Relaxed structures: Ga2TeSe

In Ga2TeSe, every Ga atom was replaced by Al or In. Each began in the structure of Ga2TeSe, and the atoms and the lattice relaxed within its symmetry.

Al2TeSe (R3m), held on the lattice of Ga2TeSe, relaxed in PBE+D3(BJ) (GPAW):
{"group": "R3m", "cell": {"a": 3.94, "c": 24.332}, "sites": [["Al", "3a", 0, 0, 0.0548], ["Al", "3a", 0, 0, 0.9503], ["Se", "3a", 0, 0, 0.4321], ["Te", "3a", 0, 0, 0.2287]]}
